Trigonal TlBPAs from first principles

TlBPAs was modelled from InAlPAs (R3m; itself made from AlP by substitution) by replacing Al by B, then replacing In by Tl.

The geometry is from PBEsol (our DFT code, 420 eV cutoff) under symmetry constraints.

Computing times, on virtual CPUs of a shared Intel Xeon (Granite Rapids) server
Method | k-points | One run
PBEsol (our DFT code) | 12×12×12 | 65 s on 1 CPU
r2SCAN (VASP) | 12×12×12 | not given
HSEsol+SOC (our DFT code) | 7×7×7 | 3.1 min on 6 CPUs
One run is the wall time to compute the 4-atom cell from scratch, at fixed geometry with those k-points, plus any analysis of its bands, orbitals and charges, which differs between methods.

The density of states is a broadened average over interpolated bands, and can be 20% or more from the value at the Fermi level itself. The formation energy's elemental references include orthorhombic P. The Fermi velocity is from interpolated bands, which at times puts it 10 to 20% too low.

Property | PBEsol
Formation energy (eV/atom) | 0.351
Volume per atom (Å³) | 19.72
Density of states at E_F (states/eV per atom) | 0.16
Highest phonon at Γ (cm⁻¹) | 706
Mean Fermi velocity (10⁵ m/s) | 5.9

It has no band gap in PBEsol. The machine-learned potential MACE-MPA-0 has no result, as it relaxes the crystal to another structure.

At 0 K, PBEsol finds no imaginary vibration at the zone centre. In PBEsol it is unstable against its elements.

The crystal is trigonal (R3m). Its primitive cell in fractional coordinates:
a, b, c = 6.841, 6.841, 6.841 Å; α, β, γ = 31.78°, 31.78°, 31.78°
B 0.495 0.495 0.495
P 0.3968 0.3968 0.3968
As 0.8608 0.8608 0.8608
Tl 0.9973 0.9973 0.9973